YV2Fe5Co5 (Imm2)

The starting structure is Materials Project mp-1215819.

Method
VASP relaxed the atoms and the lattice in PBE, with PBE PAW potentials (V_pv, Fe_pv, Co, Y_sv), a 520 eV cutoff, Gaussian smearing of 0.1 eV and 6×6×6 k-points along the computed cell's own vectors. The spins are collinear and spin–orbit coupling is left out, so no moment has an orbital part. An atom's moment is the part within a sphere round it, so the atoms' moments needn't add up to the cell's. In a test, such moments on V to Ni lay typically 0.2 to 0.4 μB from measured ordered moments. In a test, a search of spin orders like the one below ended with antiparallel spins for three in four known antiferromagnets, and with parallel ones for seven in eight ferromagnets.

Computing times, on virtual CPUs of a shared Intel Xeon server
Method | k-points | Work | Runs | Total CPU time
PBE (VASP) | 6×6×6 | 1 cell of 13 atoms, relaxed | 5 | 21 h
A total includes any relaxation, mostly from another method's geometry, and further runs for band edges, spin states, other properties or references, whose cells and meshes can differ.

The PBE formation energy is against the pure elements, each relaxed by the same method, and has no fitted corrections. In a test on known compounds, such values lay typically 0.05 eV per atom from measured enthalpies, and over 0.18 in one case of ten. It doesn't show whether the crystal is stable against other compounds.

Structure
The crystal is orthorhombic (Imm2). Its 13-atom cell in fractional coordinates:
a, b, c = 6.374, 6.374, 6.374 Å; α, β, γ = 137.29°, 97.76°, 97.48°
V 0.3586 0.3586 0
V 0.6422 0.6422 0
Fe 0.9989 0.4997 0.9984
Fe 0.9989 0.0005 0.4992
Fe 0.5013 0.0005 0.0016
Fe 0.5013 0.4997 0.5008
Fe 0.2249 0.7249 0.5
Co 0.7742 0.5008 0.2734
Co 0.2274 0.5008 0.7266
Co 0.7759 0.2759 0.5
Co 0.358 0.9989 0.3591
Co 0.6397 0.9989 0.6409
Y 0.9986 0.9986 0

Spin moments in μB, in the same order of atoms:
PBE: −0.90 −0.80 1.86 1.86 1.86 1.86 2.01 1.13 1.13 1.06 1.57 1.57 −0.28

Results
Net spin moment of the 13-atom cell: PBE gives 13.36 μB
Formation energy: PBE gives −0.091 eV/atom
Volume: PBE gives 12.58 Å³ per atom

In PBE the state given has antiparallel spins that don't cancel, and no gap or one of under 0.1 eV. Its spins started with sizes of 2.5 μB on V, 3 μB on Fe and 2.5 μB on Co. The crystal was first relaxed from a start with parallel spins, and two other patterns of signs were then tried at that geometry. The first state is the one given. The nearest other had antiparallel spins that cancel, and lay 104 meV per atom of Co, Fe or V above it. An order that wasn't tried may lie lower. The relaxation kept the symmetry of the atoms and their starting spins. Any distortions of under 0.02 Å were then averaged out.